Relaxed structures: LiIO3

Biaxial strain was applied to LiIO3 in the (0001) plane. Positive strain is tensile. The atoms and the rest of the lattice relaxed, so that the only stress is the imposed one.

LiIO3 (P63), relaxed in PW91 (SIESTA):
{"group": "P6_3", "cell": {"a": 5.483, "c": 5.156}, "sites": [["I", "2b", "1/3", "2/3", 0.007], ["Li", "2a", 0, 0, 0.0776], ["O", "6c", 0.0576, 0.7265, 0.8353]]}

LiIO3 (P63), -2% biaxial strain in the (0001) plane, relaxed in PBE (VASP):
{"group": "P6_3", "cell": {"a": 5.412, "c": 5.302}, "sites": [["I", "2b", "1/3", "2/3", 0.9999], ["Li", "2a", 0, 0, 0.0758], ["O", "6c", 0.0767, 0.74, 0.8383]]}

LiIO3 (P63), -2% biaxial strain in the (0001) plane, relaxed in PW91 (SIESTA):
{"group": "P6_3", "cell": {"a": 5.374, "c": 5.214}, "sites": [["I", "2b", "1/3", "2/3", 0.0064], ["Li", "2a", 0, 0, 0.079], ["O", "6c", 0.0482, 0.7206, 0.835]]}

LiIO3 (P63), -1% biaxial strain in the (0001) plane, relaxed in PBE (VASP):
{"group": "P6_3", "cell": {"a": 5.467, "c": 5.288}, "sites": [["I", "2b", "1/3", "2/3", 0.9999], ["Li", "2a", 0, 0, 0.0744], ["O", "6c", 0.0823, 0.7441, 0.8387]]}

LiIO3 (P63), -1% biaxial strain in the (0001) plane, relaxed in PW91 (SIESTA):
{"group": "P6_3", "cell": {"a": 5.429, "c": 5.182}, "sites": [["I", "2b", "1/3", "2/3", 0.0065], ["Li", "2a", 0, 0, 0.0785], ["O", "6c", 0.0522, 0.7228, 0.8352]]}

LiIO3 (P63), +1% biaxial strain in the (0001) plane, relaxed in PBE (VASP):
{"group": "P6_3", "cell": {"a": 5.578, "c": 5.276}, "sites": [["I", "2b", "1/3", "2/3", 0.9996], ["Li", "2a", 0, 0, 0.0711], ["O", "6c", 0.0936, 0.7526, 0.8399]]}

LiIO3 (P63), +1% biaxial strain in the (0001) plane, relaxed in PW91 (SIESTA):
{"group": "P6_3", "cell": {"a": 5.538, "c": 5.134}, "sites": [["I", "2b", "1/3", "2/3", 0.007], ["Li", "2a", 0, 0, 0.0763], ["O", "6c", 0.0611, 0.728, 0.8357]]}

LiIO3 (P63), +2% biaxial strain in the (0001) plane, relaxed in PBE (VASP):
{"group": "P6_3", "cell": {"a": 5.633, "c": 5.278}, "sites": [["I", "2b", "1/3", "2/3", 0.9993], ["Li", "2a", 0, 0, 0.0691], ["O", "6c", 0.0996, 0.7573, 0.8407]]}

LiIO3 (P63), +2% biaxial strain in the (0001) plane, relaxed in PW91 (SIESTA):
{"group": "P6_3", "cell": {"a": 5.593, "c": 5.114}, "sites": [["I", "2b", "1/3", "2/3", 0.0069], ["Li", "2a", 0, 0, 0.0756], ["O", "6c", 0.0661, 0.7314, 0.836]]}

LiIO3 (P63), +2% biaxial strain in the (0001) plane, other dimensions held, relaxed in PBE (VASP):
{"group": "P6_3", "cell": {"a": 5.633, "c": 5.281}, "sites": [["I", "2b", "1/3", "2/3", 0.9992], ["Li", "2a", 0, 0, 0.069], ["O", "6c", 0.0997, 0.7574, 0.8407]]}

LiIO3 (P63), +2% biaxial strain in the (0001) plane, other dimensions held, relaxed in PW91 (SIESTA):
{"group": "P6_3", "cell": {"a": 5.593, "c": 5.163}, "sites": [["I", "2b", "1/3", "2/3", 0.0049], ["Li", "2a", 0, 0, 0.0758], ["O", "6c", 0.0666, 0.7325, 0.8366]]}
